Relaxed structures: TlTeH

Biaxial strain was applied to TlTeH in the (100) plane. Positive strain is tensile. Indices refer to the conventional cell of the ordered crystal (P-1). On the hexagonal axes of the simpler crystal in which H and Te aren't told apart, (100) is of the type {10-10}. The atoms and the rest of the lattice relaxed, so that the only stress is the imposed one.

TlTeH (P-1), relaxed in rVV10 (our DFT code):
{"group": "P-1", "cell": {"a": 4.556, "b": 4.556, "c": 9.922, "alpha": 89.52, "beta": 89.49, "gamma": 60.25}, "sites": [["H", "2i", 0.0456, 0.0496, 0.996], ["Te", "2i", 0.3313, 0.3319, 0.7891], ["Tl", "2i", 0.0005, 0.0004, 0.3525]]}

TlTeH (P-1), relaxed in LDA (GPAW):
{"group": "P-1", "cell": {"a": 4.361, "b": 4.361, "c": 9.414, "alpha": 89.31, "beta": 89.28, "gamma": 60.22}, "sites": [["H", "2i", 0.0499, 0.0526, 0.9937], ["Te", "2i", 0.3291, 0.3298, 0.7941], ["Tl", "2i", 0.002, 0.0018, 0.3518]]}

TlTeH (P-1), relaxed in r2SCAN+rVV10 (VASP):
{"group": "P-1", "cell": {"a": 4.441, "b": 4.441, "c": 10.414, "alpha": 89.98, "beta": 89.47, "gamma": 60.0}, "sites": [["H", "2i", 0.0963, 0.9503, 0.9954], ["Te", "2i", 0.3389, 0.3308, 0.23], ["Tl", "2i", 0.0011, 0.9995, 0.3637]]}

TlTeH (P-1), -0.8% biaxial strain in the (100) plane, relaxed in rVV10 (our DFT code):
{"group": "P-1", "cell": {"a": 4.52, "b": 4.57, "c": 9.836, "alpha": 89.55, "beta": 89.53, "gamma": 60.46}, "sites": [["H", "2i", 0.0525, 0.0431, 0.9964], ["Te", "2i", 0.3278, 0.3379, 0.7919], ["Tl", "2i", 0.0019, 0.9977, 0.3512]]}

TlTeH (P-1), -0.8% biaxial strain in the (100) plane, relaxed in LDA (GPAW):
{"group": "P-1", "cell": {"a": 4.322, "b": 4.373, "c": 9.338, "alpha": 89.42, "beta": 89.18, "gamma": 60.5}, "sites": [["H", "2i", 0.0478, 0.0551, 0.9936], ["Te", "2i", 0.3241, 0.338, 0.7969], ["Tl", "2i", 0.0036, 0.9984, 0.3506]]}

TlTeH (P-1), -0.8% biaxial strain in the (100) plane, relaxed in r2SCAN+rVV10 (VASP):
{"group": "P-1", "cell": {"a": 4.405, "b": 4.444, "c": 10.325, "alpha": 89.99, "beta": 89.5, "gamma": 60.3}, "sites": [["H", "2i", 0.0968, 0.9557, 0.9955], ["Te", "2i", 0.3358, 0.3363, 0.2275], ["Tl", "2i", 0.0005, 0.9976, 0.6373]]}

TlTeH (P-1), +0.8% biaxial strain in the (100) plane, relaxed in rVV10 (our DFT code):
{"group": "P-1", "cell": {"a": 4.555, "b": 4.557, "c": 9.994, "alpha": 89.77, "beta": 89.29, "gamma": 60.54}, "sites": [["H", "2i", 0.0938, 0.9431, 0.9963], ["Te", "2i", 0.3426, 0.334, 0.2134], ["Tl", "2i", 0.0034, 0, 0.3536]]}

TlTeH (P-1), +0.8% biaxial strain in the (100) plane, relaxed in LDA (GPAW):
{"group": "P-1", "cell": {"a": 4.355, "b": 4.366, "c": 9.488, "alpha": 89.67, "beta": 88.84, "gamma": 60.48}, "sites": [["H", "2i", 0.0979, 0.9323, 0.9902], ["Te", "2i", 0.3464, 0.3342, 0.2086], ["Tl", "2i", 0.0052, 0.0004, 0.353]]}

TlTeH (P-1), +0.8% biaxial strain in the (100) plane, relaxed in r2SCAN+rVV10 (VASP):
{"group": "P-1", "cell": {"a": 4.436, "b": 4.438, "c": 10.491, "alpha": 89.78, "beta": 89.29, "gamma": 60.58}, "sites": [["H", "2i", 0.0942, 0.9389, 0.9949], ["Te", "2i", 0.3425, 0.335, 0.2323], ["Tl", "2i", 0.0029, 0.0013, 0.3646]]}

TlTeH (P-1), +1.6% biaxial strain in the (100) plane, relaxed in rVV10 (our DFT code):
{"group": "P-1", "cell": {"a": 4.547, "b": 4.548, "c": 10.071, "alpha": 89.02, "beta": 89.5, "gamma": 61.2}, "sites": [["H", "2i", 0.0702, 0.9109, 0.0027], ["Te", "2i", 0.34, 0.3466, 0.2159], ["Tl", "2i", 0.0035, 0.0046, 0.3546]]}

TlTeH (P-1), +1.6% biaxial strain in the (100) plane, relaxed in r2SCAN+rVV10 (VASP):
{"group": "P-1", "cell": {"a": 4.434, "b": 4.435, "c": 10.571, "alpha": 89.14, "beta": 89.64, "gamma": 61.16}, "sites": [["H", "2i", 0.0806, 0.9159, 0.9976], ["Te", "2i", 0.3388, 0.3458, 0.2348], ["Tl", "2i", 0.003, 0.0044, 0.3655]]}

TlTeH (P-1), +1.6% biaxial strain in the (100) plane, relaxed in LDA (CP2K):
{"group": "P-1", "cell": {"a": 4.414, "b": 4.421, "c": 9.501, "alpha": 88.92, "beta": 89.44, "gamma": 61.26}, "sites": [["H", "2i", 0.0769, 0.9104, 0.9954], ["Te", "2i", 0.341, 0.3461, 0.2085], ["Tl", "2i", 0.0044, 0.0025, 0.3511]]}

TlTeH (P-1), +1.6% biaxial strain in the (100) plane, other dimensions held, relaxed in rVV10 (our DFT code):
{"group": "P-1", "cell": {"a": 4.574, "b": 4.592, "c": 10.074, "alpha": 89.97, "beta": 89.49, "gamma": 60.68}, "sites": [["H", "2i", 0.0938, 0.9492, 0.9963], ["Te", "2i", 0.3414, 0.3356, 0.2171], ["Tl", "2i", 0.0032, 0.0016, 0.3545]]}

TlTeH (P-1), +1.6% biaxial strain in the (100) plane, other dimensions held, relaxed in LDA (GPAW):
{"group": "P-1", "cell": {"a": 4.379, "b": 4.395, "c": 9.564, "alpha": 90.21, "beta": 90.63, "gamma": 119.4}, "sites": [["H", "2i", 0.1003, 0.0552, 0.0076], ["Te", "2i", 0.3457, 0.6686, 0.7875], ["Tl", "2i", 0.0062, 0.0005, 0.646]]}

TlTeH (P-1), +1.6% biaxial strain in the (100) plane, other dimensions held, relaxed in r2SCAN+rVV10 (VASP):
{"group": "P-1", "cell": {"a": 4.459, "b": 4.459, "c": 10.575, "alpha": 89.99, "beta": 89.48, "gamma": 60.79}, "sites": [["H", "2i", 0.0947, 0.9466, 0.995], ["Te", "2i", 0.3431, 0.3344, 0.2357], ["Tl", "2i", 0.0038, 0.0011, 0.3655]]}
